Orthorhombic Ag2HgSiS4 from first principles

This crystal was built from Cu2HgSiS4 (Pmn21) by replacing Cu by Ag.

Method
We optimised the atoms and lattice with plane-wave HSE06 in VASP, keeping the symmetry. We then ran G0W0@PBE (VASP) on the result. For comparison we relaxed it with r2SCAN (VASP).

Computing times, on virtual CPUs of a shared Intel Xeon server
Method | k-points | One run
HSE06 (VASP) | 2×2×2 | 4.1 min on 12 CPUs
r2SCAN (VASP) | 3×4×4 | 3.7 min on 8 CPUs
r2SCANh (VASP) | 2×2×2 | 2.7 min on 12 CPUs
G0W0@PBE (VASP) | 2×2×2 | 22 min on 16 CPUs
evGW0@r2SCAN (VASP) | 1×2×2 | 19 min on 16 CPUs
One run is the wall time to compute the 16-atom cell from scratch, at fixed geometry with those k-points, plus any analysis of its bands, orbitals and charges, which differs between methods. Semilocal runs correct the energies, forces and stresses of HSE06 (VASP) for a coarse k-mesh, and a single run's time leaves them out.

The G0W0@PBE gap is rough, as its basis and k-mesh aren't fully converged. Spin-orbit coupling is left out of the properties listed below, though the crystal holds Hg. The formation energy's elemental references include the S8 molecule. The HSE06 k-mesh is coarse, which can put its gap about 0.1 eV off.

Structure
{"space_group": "Pmn21 (No. 31)", "abc_angstrom": [7.699, 7.076, 6.625], "angles": [90, 90, 90], "sites": [["Si", "2a", 0, 0.3269, 0.9935], ["S", "2a", 0, 0.6087, 0.8832], ["S", "2a", 0, 0.3184, 0.3147], ["S", "4b", 0.2238, 0.1763, 0.8899], ["Ag", "4b", 0.257, 0.1692, 0.5083], ["Hg", "2a", 0, 0.6348, 0.4956]]}

Properties
Property | Method and value
Band gap (eV) | HSE06 gives 1.73, G0W0@PBE gives 1.40, r2SCAN gives 0.92
Formation energy (eV/atom) | HSE06 gives −0.430, r2SCAN gives −0.428
Volume per atom (Å³) | HSE06 gives 22.56, r2SCAN gives 22.36
Harmonic-mean electron mass (m_e) | r2SCAN gives 0.200

In HSE06 the gap is direct; the valence edge is mainly S p and Ag d; the conduction edge is mainly S s and Hg s. The self-consistent evGW0@r2SCAN in the program VASP gives a band gap of 1.69 eV.

Stability
At 0 K, the machine-learned potential PET-OMat-S finds no imaginary vibration in a supercell of 32 atoms.